Hexagonal TaTi2C2 from first principles

This crystal was built from HfTi2C2 (P63/mmc; itself made from Ti3C2 by substitution) by replacing Hf by Ta.

How was it computed?
The geometry is from PBEsol (VASP, 520 eV cutoff) under symmetry constraints. Values from the machine-learned potential MACE-MPA-0 follow a separate relaxation.

Computing times, on virtual CPUs of a shared Intel Xeon server
Method | k-points | One run
PBEsol (VASP) | 13×13×2 | 3 min on 1 CPU
rSCAN (VASP) | 13×13×2 | 4.6 min on 2 CPUs
MACE-MPA-0 | n/a | under 1 s on 1 CPU
One run is the wall time to compute the 10-atom cell from scratch, at fixed geometry with those k-points, plus any analysis of its bands, orbitals and charges, which differs between methods.

A machine-learned potential finds that this structure, once disturbed, distorts and gains at least 64 meV per atom. The formation energy's elemental references include diamond-cubic C. The density of states is a broadened average over interpolated bands, and can be 20% or more from the value at the Fermi level itself.

Where are the atoms?
The crystal is hexagonal (P63/mmc). Its primitive cell in fractional coordinates:
a, b, c = 3.086, 3.086, 15.127 Å; α, β, γ = 90°, 90°, 120°
C 0.6667 0.3333 0.9114
C 0.3333 0.6667 0.4114
C 0.6667 0.3333 0.5886
C 0.3333 0.6667 0.0886
Ti 0.3333 0.6667 0.8421
Ti 0.6667 0.3333 0.3421
Ti 0.6667 0.3333 0.1579
Ti 0.3333 0.6667 0.6579
Ta 0 0 0
Ta 0 0 0.5

What is known of its stability?
At 0 K, MACE-MPA-0 finds it unstable against strain.

What does the calculation predict?
Formation energy (eV/atom): PBEsol gives −0.698, MACE-MPA-0 gives −0.668
Volume per atom (Å³): PBEsol gives 12.48, MACE-MPA-0 gives 12.77
Density of states at E_F (states/eV per atom): PBEsol gives 0.63

It has no band gap in PBEsol, and the states at the Fermi level are mainly Ti d.